Relaxed structures: Ti4SiC2S

One point defect at a time was put into Ti4SiC2S: Si vacancy; S vacancy. The perfect cell has 32 atoms. Its lattice was held, and the atoms relaxed.

Ti4SiC2S (P-6m2), relaxed in PBEsol:
{"group": "P-6m2", "cell": {"a": 3.094, "c": 11.933}, "sites": [["C", "2i", "2/3", "1/3", 0.2618], ["S", "1d", "1/3", "2/3", 0.5], ["Si", "1a", 0, 0, 0], ["Ti", "2g", 0, 0, 0.3588], ["Ti", "2h", "1/3", "2/3", 0.1671]]}

A neutral Si vacancy in Ti4SiC2S (P-6m2), 32-atom cell, relaxed in r2SCAN:
{"group": "P-6m2", "cell": {"a": 6.256, "c": 11.986}, "sites": [["C", "2h", "1/3", "2/3", 0.2611], ["C", "6n", 0.3355, 0.1678, 0.2588], ["S", "1f", "2/3", "1/3", 0.5], ["S", "3k", 0.1662, 0.3325, 0.5], ["Si", "3j", 0.0312, 0.5156, 0], ["Ti", "2g", 0, 0, 0.3561], ["Ti", "2i", "2/3", "1/3", 0.1607], ["Ti", "6n", 0.1676, 0.3352, 0.1681], ["Ti", "6n", 0.5012, 0.0024, 0.3573]]}

A neutral Si vacancy in Ti4SiC2S (P-6m2), 32-atom cell, relaxed in PBEsol:
{"group": "P-6m2", "cell": {"a": 6.187, "c": 11.933}, "sites": [["C", "2h", "1/3", "2/3", 0.2609], ["C", "6n", 0.3351, 0.1676, 0.2591], ["S", "1f", "2/3", "1/3", 0.5], ["S", "3k", 0.1663, 0.3327, 0.5], ["Si", "3j", 0.0274, 0.5137, 0], ["Ti", "2g", 0, 0, 0.3574], ["Ti", "2i", "2/3", "1/3", 0.1618], ["Ti", "6n", 0.1673, 0.3346, 0.168], ["Ti", "6n", 0.5009, 0.0019, 0.3583]]}

A neutral S vacancy in Ti4SiC2S (P-6m2), 32-atom cell, relaxed in r2SCAN:
{"group": "P-6m2", "cell": {"a": 6.256, "c": 11.986}, "sites": [["C", "2i", "2/3", "1/3", 0.2632], ["C", "6n", 0.1673, 0.3346, 0.2645], ["S", "3k", 0.5005, 0.0011, 0.5], ["Si", "1c", "1/3", "2/3", 0], ["Si", "3j", 0.3193, 0.1596, 0], ["Ti", "2g", 0, 0, 0.1711], ["Ti", "2h", "1/3", "2/3", 0.3576], ["Ti", "6n", 0.0005, 0.5002, 0.1663], ["Ti", "6n", 0.3361, 0.1681, 0.358]]}

A neutral S vacancy in Ti4SiC2S (P-6m2), 32-atom cell, relaxed in PBEsol:
{"group": "P-6m2", "cell": {"a": 6.187, "c": 11.933}, "sites": [["C", "2h", "1/3", "2/3", 0.2635], ["C", "6n", 0.3325, 0.1663, 0.2644], ["S", "3k", 0.1673, 0.3346, 0.5], ["Si", "1a", 0, 0, 0], ["Si", "3j", 0.5054, 0.0107, 0], ["Ti", "2g", 0, 0, 0.3588], ["Ti", "2i", "2/3", "1/3", 0.1707], ["Ti", "6n", 0.0025, 0.5013, 0.3591], ["Ti", "6n", 0.1665, 0.333, 0.167]]}
